Ba6As4BiSb (P31m)

This crystal was built from Ba3As2P (P-62m) by replacing P by Bi, then replacing 50% of the Bi by Sb in an ordered pattern.

Method
We optimised the atoms and lattice with plane-wave r2SCAN in VASP, keeping the symmetry. For comparison we relaxed it with the hybrid HSE06 (VASP), PBEsol (GPAW) and the machine-learned potential PET-OMAD-S.

Computing times, on virtual CPUs of a shared AMD EPYC server
Method | k-points | One run
r2SCAN (VASP) | 3×3×4 | not given
r2SCAN (GPAW) | 3×3×4 | 17 min on 8 CPUs
PBEsol (GPAW) | 3×3×4 | 2.5 min on 2 CPUs
revTPSS (VASP) | 3×3×4 | not given
r2SCANh (VASP) | 2×2×2 | not given
HSE06 (VASP) | 2×2×3 | not given
PET-OMAD-S | n/a | under 1 s on 1 CPU
One run is the wall time to compute the 12-atom cell from scratch, at fixed geometry with those k-points, plus any analysis of its bands, orbitals and charges, which differs between methods. Semilocal runs correct the energies, forces and stresses of HSE06 (VASP) for a coarse k-mesh, and a single run's time leaves them out.

Spin-orbit coupling is left out of the properties listed below, though the crystal holds Bi and Sb. The HSE06 k-mesh is coarse, which can put its gap about 0.05 eV off.

Structure
The crystal is trigonal (P31m). Its primitive cell in fractional coordinates:
a, b, c = 9.005, 9.005, 6.704 Å; α, β, γ = 90°, 90°, 120°
Sb 0 0 0.2817
Bi 0 0 0.7154
As 0.3333 0.6667 0.1939
As 0.3333 0.6667 0.8067
As 0.6667 0.3333 0.1939
As 0.6667 0.3333 0.8067
Ba 0.3288 0 0.0019
Ba 0.6712 0.6712 0.0019
Ba 0 0.3288 0.0019
Ba 0.633 0 0.4986
Ba 0.367 0.367 0.4986
Ba 0 0.633 0.4986

Properties
Band gap (eV): r2SCAN gives 0.38, HSE06 gives 0.74, PBEsol gives 0.06
Formation energy (eV/atom): r2SCAN gives −1.231, HSE06 gives −1.180, PBEsol gives −0.988, PET-OMAD-S gives −0.987
Volume per atom (Å³): r2SCAN gives 39.23, HSE06 gives 38.86, PBEsol gives 37.80, PET-OMAD-S gives 37.55
Bulk modulus (GPa): r2SCAN gives 33, PBEsol gives 34, PET-OMAD-S gives 31
Harmonic-mean electron mass (m_e): r2SCAN gives 0.289
Harmonic-mean hole mass (m_e): r2SCAN gives 0.69

In r2SCAN the gap is indirect; the valence edge is mainly As p, Bi p and Sb p; the conduction edge is mainly As p and As s.

Stability
At 0 K, PBEsol finds no imaginary vibration at the zone centre.